Relaxed structures: Ta3W

One point defect at a time was put into Ta3W: Ta vacancy (next to 8 Ta); Ta vacancy (next to 4 Ta and 4 W); N interstitial. The perfect cell has 32 atoms. Its lattice was held, and the atoms relaxed.

A neutral Ta vacancy (next to 8 Ta) in Ta3W (P4/mmm), 32-atom cell, relaxed in r2SCAN:
{"group": "I4/mmm", "cell": {"a": 9.23, "c": 13.06}, "sites": [["Ta", "2b", 0, 0, 0.5], ["Ta", "4c", 0, 0.5, 0], ["Ta", "4d", 0, 0.5, 0.25], ["Ta", "4e", 0, 0, 0.2566], ["Ta", "16n", 0, 0.2406, 0.1203], ["Ta", "16n", 0, 0.2539, 0.373], ["W", "8f", 0.25, 0.25, 0.25], ["W", "8h", 0.2459, 0.2459, 0.5]]}

A neutral Ta vacancy (next to 8 Ta) in Ta3W (P4/mmm), 32-atom cell, relaxed in PBEsol:
{"group": "I4/mmm", "cell": {"a": 9.176, "c": 12.961}, "sites": [["Ta", "2b", 0, 0, 0.5], ["Ta", "4c", 0, 0.5, 0], ["Ta", "4d", 0, 0.5, 0.25], ["Ta", "4e", 0, 0, 0.2549], ["Ta", "16n", 0, 0.2415, 0.1204], ["Ta", "16n", 0, 0.2534, 0.3729], ["W", "8f", 0.25, 0.25, 0.25], ["W", "8h", 0.2465, 0.2465, 0.5]]}

A neutral Ta vacancy (next to 4 Ta and 4 W) in Ta3W (P4/mmm), 32-atom cell, relaxed in r2SCAN:
{"group": "Immm", "cell": {"a": 9.23, "b": 9.23, "c": 13.06}, "sites": [["Ta", "2a", 0, 0, 0], ["Ta", "2b", 0, 0.5, 0.5], ["Ta", "2d", 0, 0.5, 0], ["Ta", "4i", 0, 0, 0.2443], ["Ta", "4j", 0, 0.5, 0.2549], ["Ta", "8k", 0.25, 0.25, 0.25], ["Ta", "8l", 0, 0.2312, 0.383], ["Ta", "8l", 0, 0.255, 0.1284], ["Ta", "8n", 0.2441, 0.2474, 0], ["W", "8m", 0.2455, 0, 0.3777], ["W", "8m", 0.2464, 0.5, 0.3748]]}

A neutral Ta vacancy (next to 4 Ta and 4 W) in Ta3W (P4/mmm), 32-atom cell, relaxed in PBEsol:
{"group": "Immm", "cell": {"a": 9.176, "b": 9.176, "c": 12.961}, "sites": [["Ta", "2a", 0, 0, 0], ["Ta", "2b", 0, 0.5, 0.5], ["Ta", "2c", 0, 0, 0.5], ["Ta", "4i", 0, 0, 0.2463], ["Ta", "4j", 0, 0.5, 0.2538], ["Ta", "8k", 0.25, 0.25, 0.25], ["Ta", "8l", 0, 0.2459, 0.3719], ["Ta", "8l", 0, 0.2661, 0.118], ["Ta", "8n", 0.2453, 0.2518, 0.5], ["W", "8m", 0.2464, 0.5, 0.1225], ["W", "8m", 0.2465, 0, 0.1255]]}

A neutral N interstitial in Ta3W (P4/mmm), 32-atom cell, relaxed in r2SCAN:
{"group": "Fmm2", "cell": {"a": 13.053, "b": 13.06, "c": 13.053}, "sites": [["N", "4a", 0, 0, 0.3723], ["Ta", "4a", 0, 0, 0.5239], ["Ta", "4a", 0, 0, 0.9929], ["Ta", "8b", 0.25, 0.25, 0.2491], ["Ta", "8c", 0, 0.25, 0.498], ["Ta", "8d", 0.2495, 0, 0.2482], ["Ta", "16e", 0.1215, 0.1213, 0.3741], ["Ta", "16e", 0.1268, 0.127, 0.8727], ["Ta", "16e", 0.1272, 0.1282, 0.6267], ["Ta", "16e", 0.1273, 0.1264, 0.1192], ["W", "4a", 0, 0, 0.2226], ["W", "4a", 0, 0, 0.7522], ["W", "8b", 0.25, 0.25, 0.4974], ["W", "8c", 0, 0.2483, 0.2477], ["W", "8d", 0.2492, 0, 0.4986]]}

A neutral N interstitial in Ta3W (P4/mmm), 32-atom cell, relaxed in PBEsol:
{"group": "Fmm2", "cell": {"a": 12.961, "b": 12.976, "c": 12.976}, "sites": [["N", "4a", 0, 0, 0.3722], ["Ta", "4a", 0, 0, 0.5243], ["Ta", "4a", 0, 0, 0.9927], ["Ta", "8b", 0.25, 0.25, 0.249], ["Ta", "8c", 0, 0.2492, 0.248], ["Ta", "8d", 0.2497, 0, 0.4981], ["Ta", "16e", 0.1213, 0.1214, 0.374], ["Ta", "16e", 0.1267, 0.1273, 0.119], ["Ta", "16e", 0.127, 0.1268, 0.8727], ["Ta", "16e", 0.1279, 0.1272, 0.6269], ["W", "4a", 0, 0, 0.2223], ["W", "4a", 0, 0, 0.7526], ["W", "8b", 0.25, 0.25, 0.4975], ["W", "8c", 0, 0.2491, 0.4986], ["W", "8d", 0.2485, 0, 0.2476]]}
